Computed properties of Ba8Bi2AsP (Amm2)

Ba8Bi2AsP was derived from Ba4BiAs (Cmcm; itself made from Ba2Bi by substitution) by replacing 50% of the As by P in an ordered pattern.

PBE: plane-wave DFT (Quantum ESPRESSO), gave the structure
MACE-MPA-0: machine-learned potential, relaxed for itself
r2SCAN+D3(BJ): meta-GGA DFT (VASP), at the PBE geometry

Computing times, on virtual CPUs of a shared server
Method | k-points | One run
PBE (Quantum ESPRESSO) | 5×5×5 | 4.7 min on 16 CPUs
r2SCAN+D3(BJ) (VASP) | 5×5×5 | not given
MACE-MPA-0 | n/a | under 1 s on 1 CPU
One run is the wall time to compute the 12-atom cell from scratch, at fixed geometry with those k-points, plus any analysis of its bands, orbitals and charges, which differs between methods.

A machine-learned potential finds that this structure, once disturbed, distorts and gains at least 14 meV per atom. The density of states is a broadened average over interpolated bands, and can be 20% or more from the value at the Fermi level itself. The formation energy's elemental references include orthorhombic P. The k-mesh alone can make changes of about 3% in the density of states, so its trend here is hardly resolved.

{"space_group": "Amm2 (No. 38)", "abc_angstrom": [7.397, 7.324, 18.48], "angles": [90, 90, 90], "sites": [["P", "2b", 0.5, 0, 0.3766], ["As", "2a", 0, 0, 0.6209], ["Ba", "8f", 0.252, 0.2488, 0.2513], ["Ba", "2b", 0.5, 0, 0.5579], ["Ba", "2b", 0.5, 0, 0.9253], ["Ba", "2a", 0, 0, 0.0755], ["Ba", "2a", 0, 0, 0.4383], ["Bi", "2b", 0.5, 0, 0.1124], ["Bi", "2a", 0, 0, 0.8879]]}

At 0 K, local-orbital rev-vdW-DF2 in the program CP2K finds it unstable, with imaginary vibration at the zone centre (down to 40i cm⁻¹).

Formation energy (eV/atom): PBE gives −0.779, MACE-MPA-0 gives −0.754
Volume per atom (Å³): PBE gives 41.71, MACE-MPA-0 gives 41.51
Density of states within 0.4 eV of E_F (states/eV per atom): PBE gives 0.61, r2SCAN+D3(BJ) gives 0.53

It has no band gap in PBE, and the states at the Fermi level are mainly Ba d.